Relaxed structures: Sb4SeTe5

Sheets with different numbers of (001) layers were taken from layered Sb4SeTe5, stacked as in the bulk. Indices refer to the conventional cell of the ordered crystal (P-1). On the hexagonal axes of the simpler crystal in which Se and Te aren't told apart, (001) is of the type {0001}. Each sheet stands free in vacuum, and its atoms and in-plane lattice relaxed.

Sb4SeTe5 (C2/m), relaxed in r2SCAN+D3(BJ) (VASP):
{"group": "C2/m", "cell": {"a": 20.655, "b": 4.234, "c": 7.331, "beta": 96.72}, "sites": [["Sb", "4i", 0.0894, 0.5, 0.1873], ["Sb", "4i", 0.0939, 0, 0.7031], ["Se", "2a", 0, 0, 0], ["Te", "2d", 0, 0.5, 0.5], ["Te", "4i", 0.1722, 0, 0.3876], ["Te", "4i", 0.1788, 0.5, 0.8925]]}

Sb4SeTe5 (C2/m), relaxed in PBE+D3(BJ) (GPAW):
{"group": "C2/m", "cell": {"a": 19.879, "b": 4.22, "c": 7.305, "beta": 96.98}, "sites": [["Sb", "4i", 0.0926, 0.5, 0.1887], ["Sb", "4i", 0.0964, 0, 0.7051], ["Se", "2a", 0, 0, 0], ["Te", "2d", 0, 0.5, 0.5], ["Te", "4i", 0.179, 0, 0.3907], ["Te", "4i", 0.1856, 0.5, 0.8946]]}

A sheet of Sb4SeTe5 (C2/m), 1 layer, relaxed in r2SCAN+D3(BJ) (VASP):
10
Lattice="4.2184 0 0 -0.0001 7.3056 0 0 0 20.3193" pbc="T T F"
Te 2.109 1.214 6.467
Te 0 4.898 6.621
Sb 0 2.399 8.211
Sb 2.109 6.161 8.32
Se 0 0 10.16
Te 2.109 3.653 10.16
Sb 2.109 1.145 11.999
Sb 0 4.906 12.108
Te 0 2.408 13.699
Te 2.109 6.092 13.853

A sheet of Sb4SeTe5 (C2/m), 1 layer, relaxed in PBE+D3(BJ) (GPAW):
10
Lattice="4.1874 0 0 0 7.2536 0 0 0 20.3193" pbc="T T F"
Te 2.094 1.203 6.458
Te 0 4.86 6.615
Sb 0 2.375 8.223
Sb 2.094 6.118 8.325
Se 0 0 10.16
Te 2.094 3.627 10.16
Sb 2.094 1.136 11.994
Sb 0 4.879 12.097
Te 0 2.393 13.705
Te 2.094 6.051 13.862

A sheet of Sb4SeTe5 (C2/m), 2 layers, relaxed in r2SCAN+D3(BJ) (VASP):
20
Lattice="4.2273 -0.0001 0 -0.0003 7.3159 0 0 0 30.231" pbc="T T F"
Te 2.109 1.225 6.289
Te 4.223 4.917 6.441
Sb 4.223 2.411 8.025
Sb 2.109 6.177 8.137
Se 4.223 0.014 9.974
Te 2.109 3.665 9.969
Sb 2.109 1.161 11.811
Sb 4.223 4.924 11.899
Te 4.223 2.429 13.512
Te 2.11 6.103 13.649
Te 4.227 0 16.582
Te 2.113 3.674 16.719
Sb 2.113 1.179 18.333
Sb -0.001 4.942 18.42
Te 4.227 2.438 20.262
Se 2.113 6.089 20.257
Sb 0 7.242 22.094
Sb 2.113 3.692 22.207
Te 2.113 1.186 23.79
Te 0 4.878 23.942

A sheet of Sb4SeTe5 (C2/m), 2 layers, relaxed in PBE+D3(BJ) (GPAW):
20
Lattice="4.2018 -0.0001 0 -0.0002 7.2727 0 0 0 30.231" pbc="T T F"
Te 2.098 1.202 6.456
Te 4.199 4.877 6.611
Sb 4.199 2.378 8.205
Sb 2.098 6.129 8.319
Se 4.199 0.007 10.149
Te 2.098 3.63 10.14
Sb 2.098 1.145 11.985
Sb 4.199 4.892 12.051
Te 4.199 2.413 13.698
Te 2.098 6.056 13.827
Te 4.2 0.011 16.404
Te 2.099 3.654 16.533
Sb 2.099 1.175 18.18
Sb 4.2 4.922 18.246
Te 4.2 2.437 20.091
Se 2.099 6.06 20.082
Sb 4.2 7.211 21.912
Sb 2.099 3.689 22.026
Te 2.099 1.189 23.62
Te 4.2 4.865 23.775
